Relaxed structures: ZnSe

In ZnSe, a fraction x of the Zn atoms was replaced by Cd. Every composition used one cell of 12 atoms with 6 of these sites, and the atoms and the lattice relaxed.

ZnSe (P6222), relaxed in HSE06 (our DFT code):
{"group": "P6_222", "cell": {"a": 3.982, "c": 9.117}, "sites": [["Se", "3d", 0, 0.5, "1/6"], ["Zn", "3c", 0, 0.5, "2/3"]]}

ZnSe (P6222), relaxed in r2SCAN (our DFT code):
{"group": "P6_222", "cell": {"a": 3.965, "c": 9.086}, "sites": [["Se", "3d", 0, 0.5, "1/6"], ["Zn", "3c", 0, 0.5, "2/3"]]}

ZnSe (P6222), relaxed in optPBE-vdW (VASP):
{"group": "P6_222", "cell": {"a": 4.039, "c": 9.226}, "sites": [["Se", "3d", 0, 0.5, "1/6"], ["Zn", "3c", 0, 0.5, "2/3"]]}

Zn2CdSe3 (I212121), relaxed in HSE06 (our DFT code):
{"group": "I2_12_12_1", "cell": {"a": 4.114, "b": 6.962, "c": 18.758}, "sites": [["Cd", "4c", 0, 0.25, 0.6669], ["Se", "4a", 0.1945, 0, 0.25], ["Se", "4c", 0, 0.25, 0.4235], ["Se", "4c", 0, 0.25, 0.9165], ["Zn", "4b", 0.25, 0.0016, 0], ["Zn", "4c", 0, 0.25, 0.1629]]}

Zn2CdSe3 (I212121), relaxed in PBEsol (our DFT code):
{"group": "I2_12_12_1", "cell": {"a": 4.077, "b": 6.891, "c": 18.471}, "sites": [["Cd", "4c", 0, 0.25, 0.3327], ["Se", "4a", 0.1892, 0.5, 0.75], ["Se", "4c", 0, 0.25, 0.0833], ["Se", "4c", 0, 0.25, 0.5763], ["Zn", "4b", 0.25, 0.4979, 0], ["Zn", "4c", 0, 0.25, 0.8378]]}

Zn2CdSe3 (I212121), relaxed in r2SCAN (our DFT code):
{"group": "I2_12_12_1", "cell": {"a": 4.102, "b": 6.927, "c": 18.731}, "sites": [["Cd", "4c", 0, 0.25, 0.8328], ["Se", "4a", 0.1884, 0.5, 0.25], ["Se", "4c", 0, 0.25, 0.0763], ["Se", "4c", 0, 0.25, 0.5835], ["Zn", "4b", 0.25, 0.4988, 0.5], ["Zn", "4c", 0, 0.25, 0.3375]]}

Zn2CdSe3 (I212121), relaxed in optPBE-vdW (VASP):
{"group": "I2_12_12_1", "cell": {"a": 4.174, "b": 7.056, "c": 19.009}, "sites": [["Cd", "4c", 0, 0.25, 0.1672], ["Se", "4a", 0.1904, 0, 0.75], ["Se", "4c", 0, 0.25, 0.4166], ["Se", "4c", 0, 0.25, 0.9236], ["Zn", "4b", 0.25, 0.0013, 0.5], ["Zn", "4c", 0, 0.25, 0.6625]]}

ZnCd2Se3 (I212121), relaxed in HSE06 (our DFT code):
{"group": "I2_12_12_1", "cell": {"a": 4.107, "b": 7.265, "c": 19.283}, "sites": [["Cd", "4b", 0.25, 0.4953, 0], ["Cd", "4c", 0, 0.25, 0.3292], ["Se", "4a", 0.1965, 0.5, 0.75], ["Se", "4c", 0, 0.25, 0.0917], ["Se", "4c", 0, 0.25, 0.5829], ["Zn", "4c", 0, 0.25, 0.832]]}

ZnCd2Se3 (I212121), relaxed in PBEsol (our DFT code):
{"group": "I2_12_12_1", "cell": {"a": 4.064, "b": 7.204, "c": 19.005}, "sites": [["Cd", "4b", 0.25, 0.0056, 0], ["Cd", "4c", 0, 0.25, 0.6715], ["Se", "4a", 0.1922, 0, 0.25], ["Se", "4c", 0, 0.25, 0.417], ["Se", "4c", 0, 0.25, 0.9079], ["Zn", "4c", 0, 0.25, 0.1679]]}

ZnCd2Se3 (I212121), relaxed in r2SCAN (our DFT code):
{"group": "I2_12_12_1", "cell": {"a": 4.085, "b": 7.251, "c": 19.298}, "sites": [["Cd", "4b", 0.25, 0.0049, 0], ["Cd", "4c", 0, 0.25, 0.6715], ["Se", "4a", 0.1895, 0, 0.25], ["Se", "4c", 0, 0.25, 0.4171], ["Se", "4c", 0, 0.25, 0.9078], ["Zn", "4c", 0, 0.25, 0.168]]}

ZnCd2Se3 (I212121), relaxed in optPBE-vdW (VASP):
{"group": "I2_12_12_1", "cell": {"a": 4.16, "b": 7.374, "c": 19.561}, "sites": [["Cd", "4b", 0.25, 0.0049, 0], ["Cd", "4c", 0, 0.25, 0.6713], ["Se", "4a", 0.1926, 0, 0.25], ["Se", "4c", 0, 0.25, 0.417], ["Se", "4c", 0, 0.25, 0.908], ["Zn", "4c", 0, 0.25, 0.1678]]}

ZnCd5Se6 (C2), relaxed in HSE06 (our DFT code):
{"group": "C2", "cell": {"a": 8.352, "b": 19.539, "c": 4.166, "beta": 118.84}, "sites": [["Cd", "2a", 0, 0.0845, 0], ["Cd", "2b", 0, 0.2486, 0.5], ["Cd", "2b", 0, 0.7465, 0.5], ["Cd", "4c", 0.2483, 0.419, 0.9807], ["Se", "2a", 0, 0.3342, 0], ["Se", "2a", 0, 0.8325, 0], ["Se", "2b", 0, 0.5081, 0.5], ["Se", "2b", 0, 0.9988, 0.5], ["Se", "4c", 0.2423, 0.663, 0.0214], ["Zn", "2a", 0, 0.5828, 0]]}

ZnCd5Se6 (C2), relaxed in PBEsol (our DFT code):
{"group": "C2", "cell": {"a": 8.276, "b": 19.265, "c": 4.125, "beta": 118.72}, "sites": [["Cd", "2a", 0, 0.2485, 0], ["Cd", "2a", 0, 0.746, 0], ["Cd", "2b", 0, 0.0849, 0.5], ["Cd", "4c", 0.248, 0.4193, 0.4772], ["Se", "2a", 0, 0.5086, 0], ["Se", "2a", 0, 0.9987, 0], ["Se", "2b", 0, 0.3344, 0.5], ["Se", "2b", 0, 0.8323, 0.5], ["Se", "4c", 0.2416, 0.6627, 0.5235], ["Zn", "2b", 0, 0.5824, 0.5]]}

ZnCd5Se6 (C2), relaxed in r2SCAN (our DFT code):
{"group": "C2", "cell": {"a": 8.321, "b": 19.577, "c": 4.147, "beta": 118.66}, "sites": [["Cd", "2a", 0, 0.2459, 0], ["Cd", "2a", 0, 0.7487, 0], ["Cd", "2b", 0, 0.5847, 0.5], ["Cd", "4c", 0.2484, 0.9193, 0.4767], ["Se", "2a", 0, 0.0088, 0], ["Se", "2a", 0, 0.4985, 0], ["Se", "2b", 0, 0.3322, 0.5], ["Se", "2b", 0, 0.8345, 0.5], ["Se", "4c", 0.2419, 0.1627, 0.5253], ["Zn", "2b", 0, 0.0827, 0.5]]}

ZnCd5Se6 (C2), relaxed in optPBE-vdW (VASP):
{"group": "C2", "cell": {"a": 8.469, "b": 19.827, "c": 4.222, "beta": 118.74}, "sites": [["Cd", "2a", 0, 0.2462, 0], ["Cd", "2a", 0, 0.7486, 0], ["Cd", "2b", 0, 0.5848, 0.5], ["Cd", "4c", 0.2483, 0.9192, 0.4787], ["Se", "2a", 0, 0.0085, 0], ["Se", "2a", 0, 0.4988, 0], ["Se", "2b", 0, 0.3324, 0.5], ["Se", "2b", 0, 0.8343, 0.5], ["Se", "4c", 0.2417, 0.1628, 0.5233], ["Zn", "2b", 0, 0.0825, 0.5]]}

CdSe (P6222), relaxed in HSE06 (our DFT code):
{"group": "P6_222", "cell": {"a": 4.243, "c": 9.887}, "sites": [["Cd", "3c", 0, 0.5, "2/3"], ["Se", "3d", 0, 0.5, "1/6"]]}

CdSe (started in P6222), relaxed in PBEsol (our DFT code):
{"group": "C222", "cell": {"a": 4.207, "b": 7.285, "c": 9.749}, "sites": [["Cd", "2b", 0, 0.5, 0], ["Cd", "4k", 0.25, 0.25, 0.3333], ["Se", "2c", 0, 0.5, 0.5], ["Se", "4k", 0.25, 0.25, 0.8333]]}

CdSe (P6222), relaxed in r2SCAN (our DFT code):
{"group": "P6_222", "cell": {"a": 4.231, "c": 9.915}, "sites": [["Cd", "3c", 0, 0.5, "2/3"], ["Se", "3d", 0, 0.5, "1/6"]]}

CdSe (started in P6222), relaxed in optPBE-vdW (VASP):
{"group": "C222", "cell": {"a": 4.304, "b": 7.453, "c": 10.037}, "sites": [["Cd", "2b", 0, 0.5, 0], ["Cd", "4k", 0.25, 0.25, 0.3333], ["Se", "2c", 0, 0.5, 0.5], ["Se", "4k", 0.25, 0.25, 0.8333]]}
